Relaxed structures: Sr2CoPO6

In Sr2CoPO6, every Sr atom was replaced by Ca, Ba or Pb. Each began in the structure of Sr2CoPO6, and the atoms and the lattice relaxed within its symmetry.

Sr2CoPO6 (Fm-3m), spin-polarized, relaxed in LDA (Quantum ESPRESSO):
{"group": "Fm-3m", "cell": {"a": 7.398}, "sites": [["Co", "4b", 0, 0, 0.5], ["O", "24e", 0, 0, 0.2316], ["P", "4a", 0, 0, 0], ["Sr", "8c", 0.25, 0.25, 0.25]]}

Sr2CoPO6 (Fm-3m), spin-polarized, relaxed in r2SCAN (our DFT code):
{"group": "Fm-3m", "cell": {"a": 7.504}, "sites": [["Co", "4b", 0, 0, 0.5], ["O", "24e", 0, 0, 0.2298], ["P", "4a", 0, 0, 0], ["Sr", "8c", 0.25, 0.25, 0.25]]}

Sr2CoPO6 (Fm-3m), spin-polarized, relaxed in MS-B86bl (VASP):
{"group": "Fm-3m", "cell": {"a": 7.59}, "sites": [["Co", "4b", 0, 0, 0.5], ["O", "24e", 0, 0, 0.2286], ["P", "4a", 0, 0, 0], ["Sr", "8c", 0.25, 0.25, 0.25]]}

Sr2CoPO6 (Fm-3m), spin-polarized, relaxed in vdW-DF2 (SIESTA):
{"group": "Fm-3m", "cell": {"a": 7.752}, "sites": [["Co", "4b", 0, 0, 0.5], ["O", "24e", 0, 0, 0.2295], ["P", "4a", 0, 0, 0], ["Sr", "8c", 0.25, 0.25, 0.25]]}

Ca2CoPO6 (Fm-3m), spin-polarized, unstable to distortion according to a learned potential, relaxed in r2SCAN (our DFT code):
{"group": "Fm-3m", "cell": {"a": 7.336}, "sites": [["Ca", "8c", 0.25, 0.25, 0.25], ["Co", "4b", 0, 0, 0.5], ["O", "24e", 0, 0, 0.2317], ["P", "4a", 0, 0, 0]]}

Ca2CoPO6 (Fm-3m), spin-polarized, unstable to distortion according to a learned potential, relaxed in MS-B86bl (VASP):
{"group": "Fm-3m", "cell": {"a": 7.418}, "sites": [["Ca", "8c", 0.25, 0.25, 0.25], ["Co", "4b", 0, 0, 0.5], ["O", "24e", 0, 0, 0.2308], ["P", "4a", 0, 0, 0]]}

Ba2CoPO6 (Fm-3m), spin-polarized, relaxed in r2SCAN (our DFT code):
{"group": "Fm-3m", "cell": {"a": 7.77}, "sites": [["Ba", "8c", 0.25, 0.25, 0.25], ["Co", "4b", 0, 0, 0.5], ["O", "24e", 0, 0, 0.2256], ["P", "4a", 0, 0, 0]]}

Ba2CoPO6 (Fm-3m), spin-polarized, relaxed in MS-B86bl (VASP):
{"group": "Fm-3m", "cell": {"a": 7.839}, "sites": [["Ba", "8c", 0.25, 0.25, 0.25], ["Co", "4b", 0, 0, 0.5], ["O", "24e", 0, 0, 0.2242], ["P", "4a", 0, 0, 0]]}

Pb2CoPO6 (Fm-3m), spin-polarized, unstable to distortion according to a learned potential, relaxed in LDA (Quantum ESPRESSO):
{"group": "Fm-3m", "cell": {"a": 7.484}, "sites": [["Co", "4b", 0, 0, 0.5], ["O", "24e", 0, 0, 0.2305], ["P", "4a", 0, 0, 0], ["Pb", "8c", 0.25, 0.25, 0.25]]}

Pb2CoPO6 (Fm-3m), spin-polarized, unstable to distortion according to a learned potential, relaxed in r2SCAN (our DFT code):
{"group": "Fm-3m", "cell": {"a": 7.591}, "sites": [["Co", "4b", 0, 0, 0.5], ["O", "24e", 0, 0, 0.2283], ["P", "4a", 0, 0, 0], ["Pb", "8c", 0.25, 0.25, 0.25]]}

Pb2CoPO6 (Fm-3m), spin-polarized, unstable to distortion according to a learned potential, relaxed in MS-B86bl (VASP):
{"group": "Fm-3m", "cell": {"a": 7.649}, "sites": [["Co", "4b", 0, 0, 0.5], ["O", "24e", 0, 0, 0.2275], ["P", "4a", 0, 0, 0], ["Pb", "8c", 0.25, 0.25, 0.25]]}

Pb2CoPO6 (Fm-3m), spin-polarized, unstable to distortion according to a learned potential, relaxed in vdW-DF2 (SIESTA):
{"group": "Fm-3m", "cell": {"a": 7.876}, "sites": [["Co", "4b", 0, 0, 0.5], ["O", "24e", 0, 0, 0.2277], ["P", "4a", 0, 0, 0], ["Pb", "8c", 0.25, 0.25, 0.25]]}

Ba2CoPO6 (Fm-3m), held on the lattice of Sr2CoPO6, spin-polarized, relaxed in PBEsol (our DFT code):
{"group": "Fm-3m", "cell": {"a": 7.478}, "sites": [["Ba", "8c", 0.25, 0.25, 0.25], ["Co", "4b", 0, 0, 0.5], ["O", "24e", 0, 0, 0.2303], ["P", "4a", 0, 0, 0]]}

Ba2CoPO6 (Fm-3m), held on the lattice of Sr2CoPO6, spin-polarized, relaxed in r2SCAN (our DFT code):
{"group": "Fm-3m", "cell": {"a": 7.504}, "sites": [["Ba", "8c", 0.25, 0.25, 0.25], ["Co", "4b", 0, 0, 0.5], ["O", "24e", 0, 0, 0.2292], ["P", "4a", 0, 0, 0]]}

Ba2CoPO6 (Fm-3m), held on the lattice of Sr2CoPO6, spin-polarized, relaxed in MS-B86bl (VASP):
{"group": "Fm-3m", "cell": {"a": 7.59}, "sites": [["Ba", "8c", 0.25, 0.25, 0.25], ["Co", "4b", 0, 0, 0.5], ["O", "24e", 0, 0, 0.2282], ["P", "4a", 0, 0, 0]]}
